Relaxed structures: TaCr2

The amount of Li in TaCr2 was varied, by putting it in place of one Cr atom in cells of 24 and 6 atoms. In each cell the atoms and the lattice relaxed.

TaCr2 (Fd-3m), relaxed in optPBE-vdW (VASP):
{"group": "Fd-3m", "origin": 2, "cell": {"a": 6.936}, "sites": [["Cr", "16d", 0, 0, 0.5], ["Ta", "8a", 0.125, 0.125, 0.125]]}

TaCr2 (Fd-3m), relaxed in AM05 (Quantum ESPRESSO):
{"group": "Fd-3m", "origin": 2, "cell": {"a": 6.851}, "sites": [["Cr", "16d", 0, 0, 0.5], ["Ta", "8a", 0.125, 0.125, 0.125]]}

TaCr2 (Fd-3m), relaxed in rSCAN (GPAW):
{"group": "Fd-3m", "origin": 2, "cell": {"a": 6.889}, "sites": [["Cr", "16d", 0, 0, 0.5], ["Ta", "8a", 0.125, 0.125, 0.125]]}

Li substituting for Cr in TaCr2 (Fd-3m), 6.25% Li, relaxed in r2SCAN (our DFT code):
{"group": "R-3m", "cell": {"a": 9.688, "c": 12.066}, "sites": [["Cr", "9e", 0, 0.5, 0], ["Cr", "18g", 0, 0.2508, 0.5], ["Cr", "18h", 0.0831, 0.1661, 0.1689], ["Li", "3a", 0, 0, 0], ["Ta", "6c", 0, 0, 0.3766], ["Ta", "18h", 0.0007, 0.5004, 0.3754]]}

Li substituting for Cr in TaCr2 (Fd-3m), 6.25% Li, relaxed in PBEsol (our DFT code):
{"group": "R-3m", "cell": {"a": 9.635, "c": 12.001}, "sites": [["Cr", "9e", 0, 0.5, 0], ["Cr", "18g", 0, 0.251, 0.5], ["Cr", "18h", 0.0831, 0.1661, 0.1686], ["Li", "3a", 0, 0, 0], ["Ta", "6c", 0, 0, 0.3766], ["Ta", "18h", 0.0007, 0.5003, 0.3754]]}

Li substituting for Cr in TaCr2 (Fd-3m), 6.25% Li, relaxed in optPBE-vdW (VASP):
{"group": "R-3m", "cell": {"a": 9.744, "c": 12.148}, "sites": [["Cr", "9e", 0, 0.5, 0], ["Cr", "18g", 0, 0.2509, 0.5], ["Cr", "18h", 0.083, 0.1661, 0.1685], ["Li", "3a", 0, 0, 0], ["Ta", "6c", 0, 0, 0.3766], ["Ta", "18h", 0.0004, 0.5002, 0.3754]]}

Li substituting for Cr in TaCr2 (Fd-3m), 6.25% Li, relaxed in HSE06 (our DFT code):
{"group": "R-3m", "cell": {"a": 9.633, "c": 12.041}, "sites": [["Cr", "9e", 0, 0.5, 0], ["Cr", "18g", 0, 0.2508, 0.5], ["Cr", "18h", 0.0832, 0.1663, 0.1698], ["Li", "3a", 0, 0, 0], ["Ta", "6c", 0, 0, 0.3768], ["Ta", "18h", 0.0003, 0.5001, 0.3754]]}

Li substituting for Cr in TaCr2 (Fd-3m), 25% Li, relaxed in r2SCAN (our DFT code):
{"group": "R-3m", "cell": {"a": 4.736, "c": 12.465}, "sites": [["Cr", "9e", 0, 0.5, 0], ["Li", "3b", 0, 0, 0.5], ["Ta", "6c", 0, 0, 0.1228]]}

Li substituting for Cr in TaCr2 (Fd-3m), 25% Li, relaxed in PBEsol (our DFT code):
{"group": "R-3m", "cell": {"a": 4.711, "c": 12.361}, "sites": [["Cr", "9e", 0, 0.5, 0], ["Li", "3b", 0, 0, 0.5], ["Ta", "6c", 0, 0, 0.1234]]}

Li substituting for Cr in TaCr2 (Fd-3m), 25% Li, relaxed in optPBE-vdW (VASP):
{"group": "R-3m", "cell": {"a": 4.768, "c": 12.526}, "sites": [["Cr", "9e", 0, 0.5, 0], ["Li", "3b", 0, 0, 0.5], ["Ta", "6c", 0, 0, 0.1234]]}

Li substituting for Cr in TaCr2 (Fd-3m), 25% Li, relaxed in AM05 (Quantum ESPRESSO):
{"group": "R-3m", "cell": {"a": 4.709, "c": 12.343}, "sites": [["Cr", "9e", 0, 0.5, 0], ["Li", "3b", 0, 0, 0.5], ["Ta", "6c", 0, 0, 0.1233]]}

Li substituting for Cr in TaCr2 (Fd-3m), 25% Li, relaxed in rSCAN (GPAW):
{"group": "R-3m", "cell": {"a": 4.734, "c": 12.484}, "sites": [["Cr", "9e", 0, 0.5, 0], ["Li", "3b", 0, 0, 0.5], ["Ta", "6c", 0, 0, 0.1227]]}

Li substituting for Cr in TaCr2 (Fd-3m), 25% Li, relaxed in HSE06 (our DFT code):
{"group": "R-3m", "cell": {"a": 4.697, "c": 12.559}, "sites": [["Cr", "9e", 0, 0.5, 0], ["Li", "3b", 0, 0, 0.5], ["Ta", "6c", 0, 0, 0.1206]]}
